Crystal record: Cs3K3Bi2 (P3m1)

This crystal was built from Cs3Rb3Bi2 (P3m1) by replacing Rb by K.

VASP relaxed the cell in HSE06, with PBE PAW potentials (K_sv, Cs_sv, Bi_d), a 450 eV cutoff, Gaussian smearing of 0.1 eV, 25% exact exchange screened at 0.2 1/Å, and energies, forces and stresses corrected to twice the k-points along each axis by r2SCAN's change. That geometry also served for r2SCAN-L (VASP). A copy was also relaxed with r2SCAN (VASP) and the machine-learned potential PET-OMAD-S.

Computing times, on virtual CPUs of a shared Intel Xeon server
Method | k-points | One run
HSE06 (VASP) | 3×3×2 | 12 min on 16 CPUs
r2SCAN (VASP) | 6×6×3 | 5.3 min on 2 CPUs
r2SCAN-L (VASP) | 6×6×3 | 5.5 min on 2 CPUs
HSEsol (VASP) | 3×3×2 | 5.1 min on 16 CPUs
PET-OMAD-S | n/a | under 1 s on 1 CPU
One run is the wall time to compute the 8-atom cell from scratch, at fixed geometry with those k-points, plus any analysis of its bands, orbitals and charges, which differs between methods. Semilocal runs correct the energies, forces and stresses of HSE06 (VASP) and HSEsol (VASP) for a coarse k-mesh, and a single run's time leaves them out.

Spin-orbit coupling is left out of the properties listed below, though the crystal holds Bi. r2SCAN-L is an orbital-free form of r2SCAN, which takes the density's Laplacian in place of the kinetic energy density. r2SCAN-L typically makes a semiconductor's gap 0.8 eV too narrow. The HSE06 k-mesh is coarse, which can put its gap about 0.05 eV off.

The crystal is trigonal (P3m1). Its primitive cell in extended XYZ format, in Å:
8
Lattice="3.1736 -5.4969 0 3.1736 5.4969 0 0 0 11.9632" pbc="T T T"
K 3.174 1.832 10.039
K 3.174 -1.832 1.87
K 3.174 -1.832 8.19
Cs 0 0 0.006
Cs 0 0 3.972
Cs 3.174 1.832 6.061
Bi 0 0 8.067
Bi 3.174 1.832 1.919

Method | Band gap (eV) | Formation energy (eV/atom) | Volume per atom (Å³) | Bulk modulus (GPa)
HSE06 | 0.42 | −0.420 | 52.17 | n/a
r2SCAN | 0.33 | −0.509 | 51.76 | n/a
PET-OMAD-S | n/a | −0.385 | 49.31 | 10
r2SCAN-L | 0.19 | n/a | n/a | n/a

In HSE06 the gap is indirect; the conduction edge is mainly Bi s, Cs s and K s.

At 0 K, PET-OMAD-S finds no imaginary vibration in a supercell of 32 atoms.